Crystal record: ZrPt2Zn (P4/mmm)

This crystal was derived from ZrIr2Zn (P4/mmm) by replacing Ir by Pt.

The geometry is from r2SCAN (our DFT code, 500 eV cutoff) under symmetry constraints. Values from the hybrid HSE06 (our DFT code), PBEsol (our DFT code) and the machine-learned potential SevenNet-0 follow a separate relaxation.

Computing times, on virtual CPUs of a shared AMD EPYC server
Method | k-points | One run
r2SCAN (our DFT code) | 10×10×11 | 38 s on 1 CPU
r2SCAN (GPAW) | 10×10×11 | not given
PBEsol (our DFT code) | 10×10×11 | 27 s on 1 CPU
r2SCAN+SOC (our DFT code) | 10×10×11 | 98 s on 1 CPU
HSE06 (our DFT code) | 8×8×9 | 50 s on 4 CPUs
HSE12s (our DFT code) | 8×8×9 | 53 s on 4 CPUs
SevenNet-0 | n/a | under 1 s on 1 CPU
One run is the wall time to compute the 4-atom cell from scratch, at fixed geometry with those k-points, plus any analysis of its bands, orbitals and charges, which differs between methods.

The Fermi velocity is from interpolated bands, which at times puts it 10 to 20% too low. HSE06 tends to make a metal's bands too wide and its moments too large, so a GGA is often nearer to measurement. The density of states is a broadened average over interpolated bands, and can be 20% or more from the value at the Fermi level itself.

The crystal is tetragonal (P4/mmm). Its primitive cell in extended XYZ format, in Å:
4
Lattice="0 -2.8966 2.8966 0 2.8966 2.8966 -3.8947 0 0" pbc="T T T"
Zn 0 0 2.897
Zr 0 0 0
Pt -1.947 1.448 1.448
Pt -1.947 -1.448 1.448

Property | r2SCAN | HSE06 | PBEsol | SevenNet-0
Formation energy (eV/atom) | −0.770 | −0.841 | −0.711 | −0.846
Volume per atom (Å³) | 16.34 | 16.31 | 16.01 | 16.68
Bulk modulus (GPa) | n/a | 186 | 193 | 196
Density of states at E_F (states/eV per atom) | 0.64 | 0.35 | 0.68 | n/a
Shear modulus (GPa) | n/a | 65 | 54 | 48
Debye temperature from elasticity (K) | n/a | 285 | 260 | 248
Highest phonon at Γ (cm⁻¹) | 209 | 213 | 213 | 173
Mean Fermi velocity (10⁵ m/s) | 4.0 | 6.4 | 3.9 | n/a

It has no band gap in r2SCAN, and the states at the Fermi level are mainly Zr d and Pt d. It has none in HSE06 or HSE12s either. BLYP in the program VASP disagrees on the density of states at E_F, giving 0.91 states/eV per atom.

At 0 K, r2SCAN finds no imaginary vibration at the zone centre, though BLYP in the program VASP finds it unstable, with imaginary vibration at the zone centre (down to 46i cm⁻¹).